Relaxed structures: Hg2STe

Films of Hg2STe with (110) faces were cut to different thicknesses. Each has the bulk's composition, and bare surfaces. The in-plane lattice was held at the bulk's, and all atoms relaxed.

The (110) surface of Hg2STe (I-42d), 4.4 Å film, relaxed in r2SCAN:
8
Lattice="7.6401 -0.0236 0 -2.5039 7.2182 0 0 0 15.4922" pbc="T T F"
Te 1.475 7.114 6.212
S -1.045 3.444 6.662
Hg 6.251 1.002 7.36
Hg 1.056 4.639 7.401
Hg 2.308 1.03 8.091
Hg 4.999 4.611 8.132
S -2.297 7.054 8.831
Te 2.727 3.505 9.281

The (110) surface of Hg2STe (I-42d), 4.4 Å film, relaxed in PBEsol:
8
Lattice="7.5602 -0.0136 0 -2.4684 7.1459 0 0 0 15.4922" pbc="T T F"
Te 1.473 7.041 6.223
S -1.039 3.417 6.651
Hg 6.193 1.015 7.356
Hg 1.05 4.581 7.395
Hg 2.284 1.008 8.097
Hg 4.958 4.588 8.136
S -2.273 6.99 8.841
Te 2.707 3.468 9.269

The (110) surface of Hg2STe (I-42d), 6.6 Å film, relaxed in r2SCAN:
12
Lattice="7.6401 -0.0236 0 -2.5039 7.2182 0 0 0 17.6863" pbc="T T F"
Te 3.836 0.047 6.262
S 6.403 3.481 6.683
Hg 0.938 4.655 7.005
Hg 6.266 1.005 7.197
Hg 2.749 0.66 8.814
Te 2.693 3.508 8.843
S -2.314 7.082 8.843
Hg 5.405 4.381 8.873
Hg 6.221 0.942 10.49
Hg 1.038 4.796 10.682
S 3.924 0.009 11.003
Te 6.338 3.551 11.424

The (110) surface of Hg2STe (I-42d), 6.6 Å film, relaxed in PBEsol:
12
Lattice="7.5602 -0.0136 0 -2.4684 7.1459 0 0 0 17.6863" pbc="T T F"
Te 3.795 0.056 6.303
S 6.339 3.467 6.674
Hg 0.943 4.604 7.028
Hg 6.207 1.026 7.217
Hg 2.708 0.645 8.835
Te 2.686 3.466 8.843
S -2.278 7.01 8.843
Hg 5.361 4.362 8.851
Hg 6.137 0.928 10.47
Hg 1.044 4.745 10.659
S 3.872 0.011 11.012
Te 6.272 3.525 11.384

The (110) surface of Hg2STe (I-42d), 8.8 Å film, relaxed in r2SCAN:
16
Lattice="7.6401 -0.0236 0 -2.5039 7.2182 0 0 0 19.8805" pbc="T T F"
Te 1.424 7.172 6.26
S -1.095 3.448 6.494
Hg 1.013 4.603 7.231
Hg 6.237 1.064 7.373
Hg 5.175 4.631 8.185
Hg 2.375 0.857 8.359
S -2.394 7.087 8.949
Te 2.74 3.537 9.083
Te -1.08 3.549 10.798
S 1.426 7.075 10.931
Hg 6.195 0.845 11.522
Hg 1.355 4.642 11.696
Hg 2.417 1.075 12.508
Hg 4.833 4.592 12.65
S 2.725 3.437 13.387
Te -2.397 7.184 13.62

The (110) surface of Hg2STe (I-42d), 8.8 Å film, relaxed in PBEsol:
16
Lattice="7.5602 -0.0136 0 -2.4684 7.1459 0 0 0 19.8805" pbc="T T F"
Te 3.845 -0.007 6.362
S -1.12 3.442 6.511
Hg 0.98 4.56 7.23
Hg 6.178 1.093 7.379
Hg 5.157 4.56 8.317
Hg 2.472 0.764 8.629
S -2.378 7.036 8.975
Te 2.687 3.515 9.091
Te -1.093 3.522 10.789
S 1.402 7.029 10.906
Hg 6.252 0.757 11.252
Hg 1.377 4.567 11.563
Hg 2.398 1.1 12.502
Hg 4.76 4.553 12.65
S 2.66 3.435 13.37
Te 0.065 0 13.518
